Relaxed structures: Nb6AsP5

Films of Nb6AsP5 with (010) faces were cut to different thicknesses. Each has the bulk's composition, and bare surfaces. Indices refer to the conventional cell of the ordered crystal (Imm2). On the tetragonal axes of the simpler crystal in which P and As aren't told apart, (010) is of the type {100}. The in-plane lattice was held at the bulk's, and all atoms relaxed.

Nb6AsP5 (Imm2), relaxed in PBEsol (Quantum ESPRESSO):
{"group": "Imm2", "cell": {"a": 3.33, "b": 10.051, "c": 11.334}, "sites": [["As", "2a", 0, 0, 0.9198], ["Nb", "2a", 0, 0, 0.4992], ["Nb", "2b", 0, 0.5, 0.7492], ["Nb", "4d", 0, 0.1686, 0.7481], ["Nb", "4d", 0, 0.3265, 0.502], ["P", "2b", 0, 0.5, 0.1671], ["P", "4d", 0, 0.1666, 0.168], ["P", "4d", 0, 0.3348, 0.9164]]}

The (010) surface of Nb6AsP5 (Imm2), 5.0 Å film, relaxed in PBEsol (Quantum ESPRESSO):
12
Lattice="11.3343 0 0 0 3.33 0 0 0 16.4865" pbc="T T F"
Nb 5.69 0 6.552
P 3.9 1.665 6.587
P 0.985 0 6.674
Nb 8.389 1.665 6.651
Nb 2.885 0 8.243
P 9.326 0 8.243
As 6.507 1.665 8.243
Nb 11.312 1.665 8.243
P 0.985 0 9.812
Nb 8.389 1.665 9.835
Nb 5.69 0 9.935
P 3.9 1.665 9.899

The (010) surface of Nb6AsP5 (Imm2), 10.1 Å film, relaxed in PBEsol (Quantum ESPRESSO):
24
Lattice="11.3343 0 0 0 3.33 0 0 0 21.5117" pbc="T T F"
P 0.982 0 6.565
Nb 5.774 0 6.606
P 3.974 1.665 6.576
Nb 8.383 1.665 6.727
Nb 2.859 0 8.108
Nb 11.327 1.665 8.151
P 9.369 0 8.269
As 6.531 1.665 8.358
P 0.936 0 9.817
P 3.72 1.665 9.866
Nb 8.497 1.665 10.007
Nb 5.605 0 10.079
Nb 11.272 1.665 11.433
Nb 2.83 0 11.505
P 9.387 0 11.645
P 6.603 1.665 11.695
As 0.863 0 13.154
P 3.702 1.665 13.242
Nb 5.66 0 13.361
Nb 8.527 1.665 13.403
Nb 2.715 0 14.784
P 9.642 0 14.936
Nb 0.107 1.665 14.906
P 6.649 1.665 14.947

The (010) surface of Nb6AsP5 (Imm2), 15.1 Å film, relaxed in PBEsol (Quantum ESPRESSO):
36
Lattice="11.3343 0 0 0 3.33 0 0 0 26.5368" pbc="T T F"
P 0.987 0 6.597
Nb 5.766 0 6.58
P 3.968 1.665 6.593
Nb 8.389 1.665 6.68
Nb 2.862 0 8.14
P 9.382 0 8.233
Nb 0.007 1.665 8.194
As 6.546 1.665 8.322
P 0.948 0 9.862
P 3.719 1.665 9.901
Nb 5.602 0 10.025
Nb 8.516 1.665 9.96
Nb 11.31 1.665 11.501
Nb 2.837 0 11.56
P 9.43 0 11.602
P 6.602 1.665 11.623
As 0.893 0 13.268
Nb 5.648 0 13.268
P 3.751 1.665 13.268
Nb 8.506 1.665 13.268
P 9.43 0 14.935
P 6.602 1.665 14.913
Nb 2.837 0 14.977
Nb 11.31 1.665 15.036
Nb 5.602 0 16.512
P 3.719 1.665 16.636
Nb 8.516 1.665 16.577
P 0.948 0 16.675
As 6.546 1.665 18.214
P 9.382 0 18.304
Nb 0.007 1.665 18.343
Nb 2.862 0 18.397
P 0.987 0 19.94
P 3.968 1.665 19.943
Nb 8.389 1.665 19.857
Nb 5.766 0 19.957
